Computed properties of HfTi2Mo2N5 (R3m)

The starting structure is that of TiN (Fm-3m), with 2/5 of the Ti replaced by Mo and 1/5 of the Ti replaced by Hf in one ordered arrangement.

Method
We optimised the atoms and lattice with plane-wave r2SCAN in our DFT code, keeping the symmetry. We then ran the hybrid HSE06 (our DFT code) on the result. For comparison we relaxed it with PBEsol (our DFT code).

Computing times, on virtual CPUs of a shared AMD EPYC server
Method | k-points | One run
r2SCAN (our DFT code) | 13×13×13 | 4.6 min on 1 CPU
r2SCAN (VASP) | 13×13×13 | not given
PBEsol (our DFT code) | 13×13×13 | 2.7 min on 1 CPU
SCAN+rVV10 (VASP) | 13×13×13 | not given
r2SCAN+SOC (our DFT code) | 13×13×13 | 3.7 min on 4 CPUs
HSE06 (our DFT code) | 12×12×12 | 2.5 min on 16 CPUs
PBEsol+DMFT (w2dynamics) | 12×12×12 | not given
One run is the wall time to compute the 10-atom cell from scratch, at fixed geometry with those k-points, plus any analysis of its bands, orbitals and charges, which differs between methods. DMFT's k-points and times are for primitive cells, which can have fewer atoms, and one run covers its bands and all the iterations of its loop.

A machine-learned potential finds that this structure, once disturbed, distorts and gains at least 29 meV per atom. HSE06 tends to make a metal's bands too wide and its moments too large, so a GGA is often nearer to measurement. The density of states is a broadened average over interpolated bands, and can be 20% or more from the value at the Fermi level itself.

Structure
{"space_group": "R3m (No. 160, hexagonal axes)", "abc_angstrom": [3.047, 3.047, 37.803], "angles": [90, 90, 120], "sites": [["N", "3a", 0, 0, 0.2973], ["N", "3a", 0, 0, 0.9004], ["N", "3a", 0, 0, 0.4979], ["N", "3a", 0, 0, 0.1039], ["N", "3a", 0, 0, 0.7004], ["Ti", "3a", 0, 0, 0.5984], ["Ti", "3a", 0, 0, 0.801], ["Mo", "3a", 0, 0, 0.1989], ["Mo", "3a", 0, 0, 0.4028], ["Hf", "3a", 0, 0, 0.9991]]}

Stability
At 0 K, the machine-learned potential SevenNet-l3i5 finds it unstable, with imaginary vibration in a supercell of 40 atoms (down to 60i cm⁻¹).

Properties
Property | r2SCAN | HSE06 | PBEsol
Formation energy (eV/atom) | −1.224 | n/a | −1.252
Volume per atom (Å³) | 10.13 | n/a | 9.92
Density of states at E_F (states/eV per atom) | 0.50 | 0.36 | 0.51

It has no band gap in r2SCAN, and the states at the Fermi level are mainly Mo d and Ti d. It has none in HSE06 either. Dynamical mean-field theory (PBEsol+DMFT in w2dynamics; U = 3.7 eV and J = 0.53 eV on Mo d; U = 4.6 eV and J = 0.57 eV on Ti d; a static U of 6 eV on N p) describes the paramagnet at 600 K. Such results depend on U and J, and some true Mott insulators stay metals. The paramagnet is a Fermi liquid. It has a mass enhancement of 1.2 and no large unscreened d moment.